K2FeRuO6 (R-3m)

This crystal was modelled from LiRuO3 (R3c) by replacing Li by K, then making a 2 + 2 superlattice of Ru and Fe (111) planes (on the ordered crystal's own axes).

How was it computed?
VASP relaxed the cell in r2SCAN, with PBE PAW potentials (O, K_sv, Fe, Ru_pv), a 520 eV cutoff, Gaussian smearing of 0.1 eV. A copy was also relaxed with PBEsol (VASP).

Computing times, on virtual CPUs of a shared Intel Xeon server
Method | k-points | One run
r2SCAN (VASP) | 7×7×7 | not given
PBEsol (VASP) | 7×7×7 | not given
OFR2 (VASP) | 7×7×7 | not given
PBEsol+DMFT (w2dynamics) | 8×8×8 | 14 min on 16 CPUs
One run is the wall time to compute the 20-atom cell from scratch, at fixed geometry with those k-points, plus any analysis of its bands, orbitals and charges, which differs between methods. DMFT's k-points and times are for primitive cells, which can have fewer atoms, and one run covers its bands and all the iterations of its loop.

r2SCAN tends to overstate a metal's moments. r2SCAN often misses the gap of magnetic compounds like this one. The density of states is a broadened average over interpolated bands, and can be 20% or more from the value at the Fermi level itself. Bulk K2FeRuO6 (2 + 2 superlattice) was computed with parallel spins. At its relaxed geometry under PBEsol, one antiparallel start ends about 285 meV per magnetic atom higher, and no other order was tried. That test may not hold for r2SCAN, which finds much larger moments.

What does the calculation predict?
Method | Formation energy (eV/atom) | Spin moment per atom (μB) | Volume per atom (Å³) | Density of states within 0.4 eV of E_F (states/eV per atom)
r2SCAN | −1.388 | 0.43 | 11.62 | 0.41
PBEsol | −1.287 | 0.36 | 11.32 | 0.44

It has no band gap in r2SCAN, and the states at the Fermi level are mainly Ru d and O p. The machine-learned potential CHGNet 0.3.0 disagrees on the volume per atom, giving 12.71 Å³. Dynamical mean-field theory (PBEsol+DMFT in w2dynamics; U = 7.2 eV and J = 0.82 eV on Fe d; U = 4.8 eV and J = 0.62 eV on Ru d; a static U of 8 eV on O p) describes the paramagnet at 600 K. Such results depend on U and J, and some true Mott insulators stay metals. The paramagnet is a metal whose carriers scatter off the localised d electrons of Fe, so no mass enhancement is given. It has unscreened d moments of up to 3.7 μB.

What is known of its stability?
At 0 K, the machine-learned potential CHGNet 0.3.0 finds it unstable, with imaginary vibration at the zone centre (down to 299i cm⁻¹).

Where are the atoms?
data_K2FeRuO6
_symmetry_space_group_name_H-M 'R-3m'
_symmetry_Int_Tables_number 166
_cell_length_a 5.461
_cell_length_b 5.461
_cell_length_c 26.993
_cell_angle_alpha 90
_cell_angle_beta 90
_cell_angle_gamma 120
loop_
_atom_site_label
_atom_site_fract_x
_atom_site_fract_y
_atom_site_fract_z
K1 0 0 0.2506
K2 0 0 0.5
K3 0 0 0
O1 0.1638 0.3275 0.0856
O2 0 0.5 0.5
O3 0 0.5 0
Fe1 0 0 0.3704
Ru1 0 0 0.1235